Relaxed structures: Ba2ScTaO6

In Ba2ScTaO6, every Ba atom was replaced by Ca, Sr, Sn or Pb. Each began in the structure of Ba2ScTaO6, and the atoms and the lattice relaxed within its symmetry.

Sr2ScTaO6 (Amm2), held on the lattice of Ba2ScTaO6, relaxed in PBE (VASP):
{"group": "Amm2", "cell": {"a": 8.393, "b": 5.877, "c": 5.888}, "sites": [["O", "4c", 0.2659, 0, 0.4755], ["O", "4d", 0, 0.2488, 0.2448], ["O", "4e", 0.5, 0.2483, 0.7306], ["Sc", "2a", 0, 0, 0.5009], ["Sr", "4c", 0.2195, 0, 0.0215], ["Ta", "2b", 0.5, 0, 0.5143]]}
